Relaxed structures: CaLaCoCu

In CaLaCoCu, a fraction x of the Ca atoms was replaced by Li. Every composition used one cell of 12 atoms with 3 of these sites, and the atoms and the lattice relaxed.

CaLaCoCu (C2), relaxed in r2SCAN (our DFT code):
{"group": "C2", "cell": {"a": 4.014, "b": 11.443, "c": 3.943, "beta": 90.04}, "sites": [["Ca", "2a", 0, 0, 0], ["Co", "2a", 0, 0.2911, 0], ["Cu", "2b", 0, 0.4182, 0.5], ["La", "2b", 0, 0.7223, 0.5]]}

CaLaCoCu (C2), relaxed in PBEsol (our DFT code):
{"group": "C2", "cell": {"a": 3.942, "b": 11.226, "c": 3.911, "beta": 90.03}, "sites": [["Ca", "2a", 0, 0.0014, 0], ["Co", "2a", 0, 0.2876, 0], ["Cu", "2b", 0, 0.4203, 0.5], ["La", "2b", 0, 0.7223, 0.5]]}

CaLaCoCu (C2), relaxed in vdW-DF3-opt2 (Quantum ESPRESSO):
{"group": "C2", "cell": {"a": 3.975, "b": 11.16, "c": 3.952, "beta": 90.03}, "sites": [["Ca", "2a", 0, 0.0004, 0], ["Co", "2a", 0, 0.288, 0], ["Cu", "2b", 0, 0.4229, 0.5], ["La", "2b", 0, 0.7203, 0.5]]}

CaLaCoCu (C2), relaxed in r2SCAN+rVV10 (our DFT code):
{"group": "C2", "cell": {"a": 3.992, "b": 11.351, "c": 3.926, "beta": 90.04}, "sites": [["Ca", "2a", 0, 0.0005, 0], ["Co", "2a", 0, 0.2903, 0], ["Cu", "2b", 0, 0.419, 0.5], ["La", "2b", 0, 0.7217, 0.5]]}

CaLaCoCu (started in C2), relaxed in HSE06 (our DFT code):
{"group": "Amm2", "cell": {"a": 3.963, "b": 3.996, "c": 11.563}, "sites": [["Ca", "2a", 0, 0, 0.0025], ["Co", "2a", 0, 0, 0.2846], ["Cu", "2b", 0.5, 0, 0.4194], ["La", "2b", 0.5, 0, 0.7252]]}

LiCa2La3Co3Cu3 (C2), relaxed in PBEsol (our DFT code):
{"group": "C2", "cell": {"a": 8.557, "b": 11.116, "c": 5.466, "beta": 107.69}, "sites": [["Ca", "4c", 0.1653, 0.5031, 0.33], ["Co", "2a", 0, 0.3069, 0], ["Co", "4c", 0.1687, 0.7834, 0.3399], ["Cu", "2b", 0, 0.9206, 0.5], ["Cu", "4c", 0.1809, 0.4267, 0.8328], ["La", "2b", 0, 0.2168, 0.5], ["La", "4c", 0.1751, 0.7208, 0.8376], ["Li", "2a", 0, 0.9825, 0]]}

LiCa2La3Co3Cu3 (C2), relaxed in vdW-DF3-opt2 (Quantum ESPRESSO):
{"group": "C2", "cell": {"a": 8.648, "b": 11.068, "c": 5.52, "beta": 107.8}, "sites": [["Ca", "4c", 0.1651, 0.5018, 0.3307], ["Co", "2a", 0, 0.3066, 0], ["Co", "4c", 0.1668, 0.7846, 0.3369], ["Cu", "2b", 0, 0.9232, 0.5], ["Cu", "4c", 0.1804, 0.4283, 0.8336], ["La", "2b", 0, 0.2148, 0.5], ["La", "4c", 0.1742, 0.7191, 0.8376], ["Li", "2a", 0, 0.9829, 0]]}

LiCa2La3Co3Cu3 (C2), relaxed in r2SCAN+rVV10 (our DFT code):
{"group": "C2", "cell": {"a": 8.592, "b": 11.25, "c": 5.513, "beta": 107.11}, "sites": [["Ca", "4c", 0.1666, 0.5028, 0.3309], ["Co", "2a", 0, 0.313, 0], ["Co", "4c", 0.1704, 0.7853, 0.3411], ["Cu", "2b", 0, 0.9177, 0.5], ["Cu", "4c", 0.1808, 0.4262, 0.8316], ["La", "2b", 0, 0.216, 0.5], ["La", "4c", 0.1764, 0.7201, 0.8391], ["Li", "2a", 0, 0.9793, 0]]}

LiCa2La3Co3Cu3 (C2), relaxed in HSE06 (our DFT code) (doubtful: this method may have relaxed the cell to another structure than the given one):
{"group": "C2", "cell": {"a": 8.712, "b": 11.525, "c": 5.5, "beta": 106.41}, "sites": [["Ca", "4c", 0.1618, 0.5046, 0.3154], ["Co", "2a", 0, 0.3189, 0], ["Co", "4c", 0.1828, 0.7742, 0.3947], ["Cu", "2b", 0, 0.9241, 0.5], ["Cu", "4c", 0.1905, 0.4217, 0.8191], ["La", "2b", 0, 0.2182, 0.5], ["La", "4c", 0.1825, 0.7246, 0.8169], ["Li", "2a", 0, 0.9835, 0]]}

Li2CaLa3Co3Cu3 (C2), relaxed in PBEsol (our DFT code):
{"group": "C2", "cell": {"a": 8.146, "b": 11.132, "c": 5.313, "beta": 104.36}, "sites": [["Ca", "2a", 0, 0.6647, 0], ["Co", "2a", 0, 0.9254, 0], ["Co", "4c", 0.194, 0.4749, 0.3013], ["Cu", "2b", 0, 0.5802, 0.5], ["Cu", "4c", 0.1229, 0.1031, 0.8831], ["La", "2b", 0, 0.89, 0.5], ["La", "4c", 0.1617, 0.3804, 0.8366], ["Li", "4c", 0.1811, 0.1588, 0.3869]]}

Li2CaLa3Co3Cu3 (C2), relaxed in HSE06 (our DFT code) (doubtful: this method may have relaxed the cell to another structure than the given one):
{"group": "C2", "cell": {"a": 8.502, "b": 11.537, "c": 5.279, "beta": 104.06}, "sites": [["Ca", "2a", 0, 0.6653, 0], ["Co", "2a", 0, 0.9305, 0], ["Co", "4c", 0.2016, 0.4788, 0.2605], ["Cu", "2b", 0, 0.5622, 0.5], ["Cu", "4c", 0.1182, 0.1094, 0.8921], ["La", "2b", 0, 0.8937, 0.5], ["La", "4c", 0.1698, 0.3832, 0.8652], ["Li", "4c", 0.1886, 0.1502, 0.4086]]}

LiLaCoCu (C2), relaxed in r2SCAN (our DFT code):
{"group": "C2", "cell": {"a": 3.773, "b": 10.798, "c": 3.703, "beta": 90.06}, "sites": [["Co", "2a", 0, 0.7023, 0], ["Cu", "2b", 0, 0.5667, 0.5], ["La", "2b", 0, 0.2866, 0.5], ["Li", "2a", 0, 0.0128, 0]]}

LiLaCoCu (C2), relaxed in PBEsol (our DFT code):
{"group": "C2", "cell": {"a": 3.713, "b": 10.615, "c": 3.665, "beta": 90.08}, "sites": [["Co", "2a", 0, 0.7068, 0], ["Cu", "2b", 0, 0.5651, 0.5], ["La", "2b", 0, 0.2865, 0.5], ["Li", "2a", 0, 0.0101, 0]]}

LiLaCoCu (C2), relaxed in vdW-DF3-opt2 (Quantum ESPRESSO):
{"group": "C2", "cell": {"a": 3.742, "b": 10.673, "c": 3.715, "beta": 90.05}, "sites": [["Co", "2a", 0, 0.7043, 0], ["Cu", "2b", 0, 0.5647, 0.5], ["La", "2b", 0, 0.2876, 0.5], ["Li", "2a", 0, 0.0118, 0]]}

LiLaCoCu (C2), relaxed in r2SCAN+rVV10 (our DFT code):
{"group": "C2", "cell": {"a": 3.752, "b": 10.711, "c": 3.684, "beta": 90.06}, "sites": [["Co", "2a", 0, 0.7034, 0], ["Cu", "2b", 0, 0.5661, 0.5], ["La", "2b", 0, 0.2871, 0.5], ["Li", "2a", 0, 0.0118, 0]]}

LiLaCoCu (C2), relaxed in HSE06 (our DFT code):
{"group": "C2", "cell": {"a": 3.761, "b": 10.937, "c": 3.68, "beta": 90.13}, "sites": [["Co", "2a", 0, 0.2913, 0], ["Cu", "2b", 0, 0.4351, 0.5], ["La", "2b", 0, 0.7158, 0.5], ["Li", "2a", 0, 0.9893, 0]]}
